Computed properties of AlNbCo6 (P4/mmm)

This crystal was derived from TaNbCo6 (P4/mmm; itself made from NbCo3 by substitution) by replacing Ta by Al.

The geometry is from LDA (VASP, 500 eV cutoff) under symmetry constraints. Single-point runs followed with PBE (GPAW). Values from the machine-learned potential SevenNet-l3i5 follow a separate relaxation.

Computing times, on virtual CPUs of a shared server
Method | k-points | One run
LDA (VASP) | 10×10×5 | not given
PBE (GPAW) | 10×10×5 | 5.5 min on 4 CPUs
SevenNet-l3i5 | n/a | under 1 s on 1 CPU
One run is the wall time to compute the 8-atom cell from scratch, at fixed geometry with those k-points, plus any analysis of its bands, orbitals and charges, which differs between methods.

Bulk AlNbCo6 was computed with parallel spins. At its relaxed geometry under LDA, one antiparallel start ends about 25 meV per magnetic atom higher, and no other order was tried.

The crystal is tetragonal (P4/mmm). Its primitive cell in JSON:
{"lattice_angstrom": [[3.5427, 0.0, 0.0], [0.0, 3.5427, 0.0], [0.0, 0.0, 6.8951]], "species": ["Co", "Co", "Co", "Co", "Co", "Co", "Nb", "Al"], "fractional": [[0.5, 0.0, 0.259], [0.0, 0.5, 0.259], [0.5, 0.5, 0.0], [0.5, 0.0, 0.741], [0.0, 0.5, 0.741], [0.5, 0.5, 0.5], [0.0, 0.0, 0.0], [0.0, 0.0, 0.5]]}

Property | LDA | SevenNet-l3i5 | PBE
Formation energy (eV/atom) | −0.265 | −0.257 | n/a
Spin moment per atom (μB) | 0.15 | n/a | 0.22
Volume per atom (Å³) | 10.82 | 11.84 | n/a
Bulk modulus (GPa) | n/a | 193 | n/a

It has no band gap in LDA, and the states at the Fermi level are mainly Co d. In Quantum ESPRESSO, LDA gives a formation energy of −0.219 eV/atom.

At 0 K, SevenNet-l3i5 finds it unstable, with imaginary vibration in a supercell of 64 atoms (down to 26i cm⁻¹).